Relaxed structures: MgSnS2

The Sn and Mg atoms of MgSnS2 were arranged in different patterns on the sites that they share. All patterns used one cell of 12 atoms with 6 of these sites, and the atoms and the lattice relaxed.

MgSnS2 (P4/mmm), relaxed in r2SCAN (VASP):
{"group": "P4/mmm", "cell": {"a": 3.927, "c": 5.547}, "sites": [["Mg", "1b", 0, 0, 0.5], ["S", "1a", 0, 0, 0], ["S", "1d", 0.5, 0.5, 0.5], ["Sn", "1c", 0.5, 0.5, 0]]}

MgSnS2 (Pmm2), unstable to distortion according to a learned potential, relaxed in r2SCAN (VASP):
{"group": "Pmm2", "cell": {"a": 3.837, "b": 5.593, "c": 12.03}, "sites": [["Mg", "1a", 0, 0, 0.6488], ["Mg", "1d", 0.5, 0.5, 0.1357], ["Mg", "1d", 0.5, 0.5, 0.812], ["S", "1b", 0, 0.5, 0.273], ["S", "1b", 0, 0.5, 0.6603], ["S", "1b", 0, 0.5, 0.9647], ["S", "1c", 0.5, 0, 0.1402], ["S", "1c", 0.5, 0, 0.511], ["S", "1c", 0.5, 0, 0.7979], ["Sn", "1a", 0, 0, 0.3007], ["Sn", "1a", 0, 0, 0.9666], ["Sn", "1d", 0.5, 0.5, 0.4899]]}

MgSnS2 (Pmm2), unstable to distortion according to a learned potential, relaxed in PBEsol (VASP):
{"group": "Pmm2", "cell": {"a": 3.829, "b": 5.563, "c": 11.788}, "sites": [["Mg", "1a", 0, 0, 0.648], ["Mg", "1d", 0.5, 0.5, 0.1351], ["Mg", "1d", 0.5, 0.5, 0.8099], ["S", "1b", 0, 0.5, 0.2813], ["S", "1b", 0, 0.5, 0.659], ["S", "1b", 0, 0.5, 0.9688], ["S", "1c", 0.5, 0, 0.1407], ["S", "1c", 0.5, 0, 0.5033], ["S", "1c", 0.5, 0, 0.7959], ["Sn", "1a", 0, 0, 0.3065], ["Sn", "1a", 0, 0, 0.9688], ["Sn", "1d", 0.5, 0.5, 0.4834]]}
